BaSn2S3 (C2/c)

This crystal was derived from BaSn2O3 (C2/c) by replacing O by S.

Our DFT code relaxed the cell in r2SCAN, with our DFT code's soft PAW datasets, plane waves to 500 eV, Gaussian smearing of 0.02 eV. That geometry also served for the hybrid HSE06 (our DFT code). A copy was also relaxed with PBEsol (our DFT code).

Computing times, on virtual CPUs of a shared AMD EPYC server
Method | k-points | One run
r2SCAN (our DFT code) | 5×5×3 | 90 s on 1 CPU
PBEsol (our DFT code) | 5×5×3 | 49 s on 1 CPU
TASK (GPAW) | 5×5×3 | not given
HSE06 (our DFT code) | 3×3×2 | 67 s on 2 CPUs
DD-RSH-CAM (our DFT code) | 3×3×2 | 87 s on 2 CPUs
One run is the wall time to compute the 12-atom cell from scratch, at fixed geometry with those k-points, plus any analysis of its bands, orbitals and charges, which differs between methods. One run of DD-RSH-CAM (our DFT code) leaves out the run for its permittivity.

The formation energy's elemental references include the S8 molecule. For the thermal conductivity, force constants were fitted to randomly displaced supercells, with k-meshes of their own, for the phonons' Boltzmann equation with three-phonon, four-phonon and isotope scattering. The crystal is perfect, ordered and at its 0 K volume, and conduction and scattering by electrons are left out. With r2SCAN or PBEsol, half of about 90 measured crystals came within a fifth and nine in ten within a factor of 2, not counting the softest and most anharmonic, for which no value is given. Heat that tunnels between modes is added, by Wigner's formula. A learned potential lacks long-range dipole forces, and is typically 10 to 25% from DFT.

Property | Method and value
Band gap (eV) | r2SCAN gives 1.82, HSE06 gives 2.17, PBEsol gives 1.54
Formation energy (eV/atom) | r2SCAN gives −1.139, PBEsol gives −1.003
Volume per atom (Å³) | r2SCAN gives 32.24, PBEsol gives 30.47
Mean lattice thermal conductivity at 300 K (W/(m K)) | r2SCAN gives 1.23, PBEsol gives 1.07
Mean static permittivity | PBEsol gives 13.4

In r2SCAN the valence edge is mainly S p and Sn s; the conduction edge is mainly Sn p.

At 0 K, r2SCAN finds no imaginary vibration at the zone centre.

The crystal is monoclinic, C2/c (No. 15), with a = 6.255 Å, b = 13.354 Å, c = 9.335 Å, β = 97.1°. Its sites are S 4e (0, 0.3938, 1/4), 8f (0.141, 0.1369, 0.051); Sn 8f (0.023, 0.6895, 0.001); Ba 4e (0, 0.0320, 3/4).